Relaxed structures: CoC4N6

In CoC4N6, one Co atom in 4 was replaced by Al or Fe. All runs used one cell of 44 atoms, in which the atoms and the lattice relaxed.

CoC4N6 (Pnnm), spin-polarized, relaxed in PBEsol:
{"group": "Pnnm", "cell": {"a": 6.685, "b": 6.696, "c": 7.022}, "sites": [["C", "8h", 0.1915, 0.8104, 0.3404], ["Co", "2a", 0, 0, 0], ["N", "4g", 0.2382, 0.2404, 0], ["N", "8h", 0.1351, 0.8665, 0.1921]]}

Al substituting for Co in CoC4N6 (Pnnm), 1 in 4, spin-polarized, relaxed in PBEsol:
{"group": "C2/m", "cell": {"a": 13.64, "b": 14.083, "c": 9.222, "beta": 132.48}, "sites": [["Al", "2a", 0, 0, 0], ["C", "8j", 0.0004, 0.0798, 0.3008], ["C", "8j", 0.0004, 0.4193, 0.3136], ["C", "8j", 0.1802, 0.3316, 0.1797], ["C", "8j", 0.1838, 0.1731, 0.1833], ["Co", "2b", 0, 0.5, 0], ["Co", "4h", 0, 0.2468, 0.5], ["N", "4i", 0.0004, 0, 0.2253], ["N", "4i", 0.0005, 0.5, 0.2447], ["N", "8j", 0.0003, 0.1513, 0.365], ["N", "8j", 0.0004, 0.3432, 0.3651], ["N", "8j", 0.1272, 0.4054, 0.1268], ["N", "8j", 0.1339, 0.0976, 0.1335], ["N", "8j", 0.2463, 0.2523, 0.2457]]}

Fe substituting for Co in CoC4N6 (Pnnm), 1 in 4, spin-polarized, relaxed in PBEsol:
{"group": "C2/m", "cell": {"a": 13.247, "b": 14.006, "c": 9.215, "beta": 134.02}, "sites": [["C", "8j", 0.0006, 0.0795, 0.2945], ["C", "8j", 0.0008, 0.4192, 0.3121], ["C", "8j", 0.1917, 0.3306, 0.1909], ["C", "8j", 0.1927, 0.1711, 0.192], ["Co", "2b", 0, 0.5, 0], ["Co", "4h", 0, 0.2461, 0.5], ["Fe", "2a", 0, 0, 0], ["N", "4i", 0.0006, 0, 0.2185], ["N", "4i", 0.001, 0.5, 0.243], ["N", "8j", 0.0006, 0.15, 0.3621], ["N", "8j", 0.0007, 0.3429, 0.3638], ["N", "8j", 0.1339, 0.4043, 0.1332], ["N", "8j", 0.1343, 0.0976, 0.1338], ["N", "8j", 0.237, 0.2487, 0.7379]]}
